Relaxed structures: Sc4IrCu2Zn

In Sc4IrCu2Zn, every Cu atom was replaced by Ag, Pt or Au. Each began in the structure of Sc4IrCu2Zn, and the atoms and the lattice relaxed within its symmetry.

Sc4IrCu2Zn (R-3m), relaxed in PBEsol (our DFT code):
{"group": "R-3m", "cell": {"a": 4.562, "c": 22.398}, "sites": [["Cu", "6c", 0, 0, 0.2469], ["Ir", "3a", 0, 0, 0], ["Sc", "6c", 0, 0, 0.1215], ["Sc", "6c", 0, 0, 0.3721], ["Zn", "3b", 0, 0, 0.5]]}

Sc4IrCu2Zn (R-3m), relaxed in BEEF-vdW (VASP):
{"group": "R-3m", "cell": {"a": 4.641, "c": 22.788}, "sites": [["Cu", "6c", 0, 0, 0.2463], ["Ir", "3a", 0, 0, 0], ["Sc", "6c", 0, 0, 0.1211], ["Sc", "6c", 0, 0, 0.3718], ["Zn", "3b", 0, 0, 0.5]]}

Sc4IrCu2Zn (R-3m), relaxed in HSE06 (our DFT code):
{"group": "R-3m", "cell": {"a": 4.624, "c": 22.732}, "sites": [["Cu", "6c", 0, 0, 0.2475], ["Ir", "3a", 0, 0, 0], ["Sc", "6c", 0, 0, 0.1207], ["Sc", "6c", 0, 0, 0.3713], ["Zn", "3b", 0, 0, 0.5]]}

Sc4IrAg2Zn (R-3m), relaxed in PBEsol (our DFT code):
{"group": "R-3m", "cell": {"a": 4.686, "c": 22.944}, "sites": [["Ag", "6c", 0, 0, 0.2453], ["Ir", "3a", 0, 0, 0], ["Sc", "6c", 0, 0, 0.1197], ["Sc", "6c", 0, 0, 0.3708], ["Zn", "3b", 0, 0, 0.5]]}

Sc4IrAg2Zn (R-3m), relaxed in BEEF-vdW (VASP):
{"group": "R-3m", "cell": {"a": 4.775, "c": 23.368}, "sites": [["Ag", "6c", 0, 0, 0.2448], ["Ir", "3a", 0, 0, 0], ["Sc", "6c", 0, 0, 0.119], ["Sc", "6c", 0, 0, 0.3704], ["Zn", "3b", 0, 0, 0.5]]}

Sc4IrAg2Zn (R-3m), relaxed in HSE06 (our DFT code):
{"group": "R-3m", "cell": {"a": 4.745, "c": 23.233}, "sites": [["Ag", "6c", 0, 0, 0.246], ["Ir", "3a", 0, 0, 0], ["Sc", "6c", 0, 0, 0.1191], ["Sc", "6c", 0, 0, 0.3702], ["Zn", "3b", 0, 0, 0.5]]}

Sc4IrPt2Zn (R-3m), relaxed in PBEsol (our DFT code):
{"group": "R-3m", "cell": {"a": 4.59, "c": 22.578}, "sites": [["Ir", "3a", 0, 0, 0], ["Pt", "6c", 0, 0, 0.2493], ["Sc", "6c", 0, 0, 0.1225], ["Sc", "6c", 0, 0, 0.3728], ["Zn", "3b", 0, 0, 0.5]]}

Sc4IrPt2Zn (R-3m), relaxed in BEEF-vdW (VASP):
{"group": "R-3m", "cell": {"a": 4.665, "c": 22.944}, "sites": [["Ir", "3a", 0, 0, 0], ["Pt", "6c", 0, 0, 0.2482], ["Sc", "6c", 0, 0, 0.122], ["Sc", "6c", 0, 0, 0.3723], ["Zn", "3b", 0, 0, 0.5]]}

Sc4IrPt2Zn (R-3m), relaxed in HSE06 (our DFT code):
{"group": "R-3m", "cell": {"a": 4.625, "c": 22.811}, "sites": [["Ir", "3a", 0, 0, 0], ["Pt", "6c", 0, 0, 0.2502], ["Sc", "6c", 0, 0, 0.122], ["Sc", "6c", 0, 0, 0.3726], ["Zn", "3b", 0, 0, 0.5]]}

Sc4IrAu2Zn (R-3m), relaxed in PBEsol (our DFT code):
{"group": "R-3m", "cell": {"a": 4.675, "c": 22.901}, "sites": [["Au", "6c", 0, 0, 0.2427], ["Ir", "3a", 0, 0, 0], ["Sc", "6c", 0, 0, 0.1196], ["Sc", "6c", 0, 0, 0.3705], ["Zn", "3b", 0, 0, 0.5]]}

Sc4IrAu2Zn (R-3m), relaxed in BEEF-vdW (VASP):
{"group": "R-3m", "cell": {"a": 4.76, "c": 23.318}, "sites": [["Au", "6c", 0, 0, 0.242], ["Ir", "3a", 0, 0, 0], ["Sc", "6c", 0, 0, 0.1188], ["Sc", "6c", 0, 0, 0.3701], ["Zn", "3b", 0, 0, 0.5]]}

Sc4IrAu2Zn (R-3m), relaxed in HSE06 (our DFT code):
{"group": "R-3m", "cell": {"a": 4.726, "c": 23.122}, "sites": [["Au", "6c", 0, 0, 0.2435], ["Ir", "3a", 0, 0, 0], ["Sc", "6c", 0, 0, 0.1193], ["Sc", "6c", 0, 0, 0.3703], ["Zn", "3b", 0, 0, 0.5]]}

Sc4IrAu2Zn (R-3m), held on the lattice of Sc4IrCu2Zn, relaxed in r2SCAN (our DFT code):
{"group": "R-3m", "cell": {"a": 4.6, "c": 22.59}, "sites": [["Au", "6c", 0, 0, 0.2436], ["Ir", "3a", 0, 0, 0], ["Sc", "6c", 0, 0, 0.1206], ["Sc", "6c", 0, 0, 0.3714], ["Zn", "3b", 0, 0, 0.5]]}

Sc4IrAu2Zn (R-3m), held on the lattice of Sc4IrCu2Zn, relaxed in PBEsol (our DFT code):
{"group": "R-3m", "cell": {"a": 4.562, "c": 22.398}, "sites": [["Au", "6c", 0, 0, 0.244], ["Ir", "3a", 0, 0, 0], ["Sc", "6c", 0, 0, 0.1209], ["Sc", "6c", 0, 0, 0.3715], ["Zn", "3b", 0, 0, 0.5]]}

Sc4IrAu2Zn (R-3m), held on the lattice of Sc4IrCu2Zn, relaxed in BEEF-vdW (VASP):
{"group": "R-3m", "cell": {"a": 4.642, "c": 22.788}, "sites": [["Au", "6c", 0, 0, 0.2434], ["Ir", "3a", 0, 0, 0], ["Sc", "6c", 0, 0, 0.1203], ["Sc", "6c", 0, 0, 0.3712], ["Zn", "3b", 0, 0, 0.5]]}

Sc4IrAu2Zn (R-3m), held on the lattice of Sc4IrCu2Zn, relaxed in HSE06 (our DFT code):
{"group": "R-3m", "cell": {"a": 4.624, "c": 22.733}, "sites": [["Au", "6c", 0, 0, 0.2446], ["Ir", "3a", 0, 0, 0], ["Sc", "6c", 0, 0, 0.1206], ["Sc", "6c", 0, 0, 0.3712], ["Zn", "3b", 0, 0, 0.5]]}
